Computed properties of Hf4SSe5Te2 (P3m1)

Hf4SSe5Te2 was built from Pt4SSe5Te2 (P3m1; itself made from PtSe2 by substitution) by replacing Pt by Hf.

The geometry is from PBE+D3(BJ) (VASP, 450 eV cutoff) under symmetry constraints.

Computing times, on virtual CPUs of a shared server
Method | k-points | One run
PBE+D3(BJ) (VASP) | 10×10×2 | 4.3 min on 2 CPUs
r2SCAN (VASP) | 10×10×2 | 22 min on 4 CPUs
One run is the wall time to compute the 12-atom cell from scratch, at fixed geometry with those k-points, plus any analysis of its bands, orbitals and charges, which differs between methods.

The cell's proportions changed by 32% as it relaxed. The density of states is a broadened average over interpolated bands, and can be 20% or more from the value at the Fermi level itself. The formation energy's elemental references include the S8 molecule.

Method | Formation energy (eV/atom) | Volume per atom (Å³) | Density of states within 0.4 eV of E_F (states/eV per atom)
PBE+D3(BJ) | −1.244 | 24.89 | 0.18

It has no band gap in PBE+D3(BJ), and the states at the Fermi level are mainly Hf d.

The crystal is trigonal (P3m1). Its primitive cell in POSCAR format:
Hf4SSe5Te2
1.0
3.726 0 0
-1.863 3.2268 0
0 0 24.8385
S Se Te Hf
1 5 2 4
Direct
0.3333 0.6667 0.5537
0.6667 0.3333 0.1891
0.3333 0.6667 0.0723
0.6667 0.3333 0.4338
0.3333 0.6667 0.3163
0.3333 0.6667 0.8135
0.6667 0.3333 0.6747
0.6667 0.3333 0.9337
0 0 0.0105
0 0 0.2528
0 0 0.4982
0 0 0.7514